TiMo2Sn (Ama2)

This crystal was built from TiNb2Sn (Ama2) by replacing Nb by Mo.

How was it computed?
Structure relaxed by r2SCAN in our DFT code. Also run on that structure: the hybrid HSE06 (our DFT code). Relaxed separately: PBEsol (our DFT code) and the machine-learned potential SevenNet-0.

Computing times, on virtual CPUs of a shared AMD EPYC server
Method | k-points | One run
r2SCAN (our DFT code) | 8×8×8 | 2.5 min on 1 CPU
PBEsol (our DFT code) | 8×8×8 | 92 s on 1 CPU
revTPSS (VASP) | 8×8×8 | not given
HSE06 (our DFT code) | 7×7×7 | 89 s on 8 CPUs
HSE03 (our DFT code) | 7×7×7 | 80 s on 8 CPUs
SevenNet-0 | n/a | under 1 s on 1 CPU
One run is the wall time to compute the 8-atom cell from scratch, at fixed geometry with those k-points, plus any analysis of its bands, orbitals and charges, which differs between methods.

HSE06 tends to make a metal's bands too wide and its moments too large, so a GGA is often nearer to measurement. The density of states is a broadened average over interpolated bands, and can be 20% or more from the value at the Fermi level itself.

What does the calculation predict?
Formation energy (eV/atom): r2SCAN gives −0.188, PBEsol gives −0.216, SevenNet-0 gives −0.301
Volume per atom (Å³): r2SCAN gives 16.69, PBEsol gives 16.35, SevenNet-0 gives 16.87
Bulk modulus (GPa): PBEsol gives 198, SevenNet-0 gives 184
Density of states at E_F (states/eV per atom): r2SCAN gives 0.51, HSE06 gives 0.29, PBEsol gives 0.57
Shear modulus (GPa): PBEsol gives 90, SevenNet-0 gives 60
Debye temperature from elasticity (K): PBEsol gives 413, SevenNet-0 gives 341
Highest phonon at Γ (cm⁻¹): PBEsol gives 286, SevenNet-0 gives 248

It has no band gap in r2SCAN, and the states at the Fermi level are mainly Mo d and Ti d. It has none in HSE06 or HSE03 either.

What is known of its stability?
At 0 K, r2SCAN finds no imaginary vibration in a supercell of 64 atoms.

Where are the atoms?
Orthorhombic, Ama2 (No. 40), with a = 5.146 Å, b = 7.182 Å, c = 7.227 Å
Ti 4b (1/4, 0.371, 0.499)
Mo 4a (0, 0, 0.613), 4b (1/4, 0.125, 0.248)
Sn 4b (1/4, 0.242, 0.870)